Relaxed structures: MgSiN2

In MgSiN2, every N atom was replaced by P, As or Sb. Each began in the structure of MgSiN2, and the atoms and the lattice relaxed within its symmetry.

MgSiP2 (R-3m), relaxed in PBE (CP2K):
{"group": "R-3m", "cell": {"a": 3.531, "c": 18.885}, "sites": [["Mg", "3a", 0, 0, 0], ["P", "6c", 0, 0, 0.237], ["Si", "3b", 0, 0, 0.5]]}

MgSiAs2 (R-3m), relaxed in PBEsol (VASP):
{"group": "R-3m", "cell": {"a": 3.63, "c": 19.642}, "sites": [["As", "6c", 0, 0, 0.239], ["Mg", "3a", 0, 0, 0], ["Si", "3b", 0, 0, 0.5]]}

MgSiAs2 (R-3m), relaxed in PBE (CP2K):
{"group": "R-3m", "cell": {"a": 3.689, "c": 19.888}, "sites": [["As", "6c", 0, 0, 0.2384], ["Mg", "3a", 0, 0, 0], ["Si", "3b", 0, 0, 0.5]]}

MgSiSb2 (R-3m), relaxed in PBEsol (VASP):
{"group": "R-3m", "cell": {"a": 3.854, "c": 21.94}, "sites": [["Mg", "3a", 0, 0, 0], ["Sb", "6c", 0, 0, 0.2409], ["Si", "3b", 0, 0, 0.5]]}

MgSiSb2 (R-3m), relaxed in PBE (CP2K):
{"group": "R-3m", "cell": {"a": 3.977, "c": 21.965}, "sites": [["Mg", "3a", 0, 0, 0], ["Sb", "6c", 0, 0, 0.2401], ["Si", "3b", 0, 0, 0.5]]}
